Orthorhombic ZnHg5Te6 from first principles

This crystal was derived from ZnTe (P3121) by replacing 83.3% of the Zn by Hg in an ordered pattern.

We optimised the atoms and lattice with plane-wave r2SCAN in our DFT code, keeping the symmetry. For comparison we relaxed it with PBEsol (our DFT code) and the machine-learned potential PET-OMat-S.

Computing times, on virtual CPUs of a shared AMD EPYC server
Method | k-points | One run
r2SCAN (our DFT code) | 7×7×7 | 3.4 min on 2 CPUs
r2SCAN (VASP) | 7×7×7 | not given
PBEsol (our DFT code) | 7×7×7 | 2.3 min on 2 CPUs
mBEEF (VASP) | 7×7×7 | not given
HSE06 (our DFT code) | 7×7×7 | 3.9 min on 16 CPUs
PET-OMat-S | n/a | under 1 s on 1 CPU
One run is the wall time to compute the 12-atom cell from scratch, at fixed geometry with those k-points, plus any analysis of its bands, orbitals and charges, which differs between methods.

A machine-learned potential finds that this structure, once disturbed, distorts and gains at least 28 meV per atom. The density of states is a broadened average over interpolated bands, and can be 20% or more from the value at the Fermi level itself.

Property | r2SCAN | PBEsol | PET-OMat-S
Formation energy (eV/atom) | −0.173 | −0.111 | −0.120
Volume per atom (Å³) | 30.85 | 29.58 | 31.77
Density of states within 0.4 eV of E_F (states/eV per atom) | 0.07 | 0.07 | n/a

It has no band gap in r2SCAN, and the states at the Fermi level are mainly Te p. It has none in HSE06 either.

At 0 K, PET-OMat-S finds a vibration that is very soft or unstable.

The crystal is orthorhombic (I222). Its primitive cell in extended XYZ format, in Å:
12
Lattice="-4.6624 0 0 0 7.7389 0 2.3312 -3.8694 -10.2604" pbc="T T T"
Hg 0 3.869 -6.84
Hg -3.209 5.407 -3.507
Hg -1.453 2.332 -3.507
Hg -1.453 -2.332 -10.173
Hg 1.453 2.332 -10.173
Zn -2.331 0 -6.84
Te 0 3.869 -1.738
Te -2.331 0 -1.682
Te 1.105 -1.736 -8.478
Te -1.105 1.736 -8.478
Te -1.105 -1.736 -5.202
Te 1.105 1.736 -5.202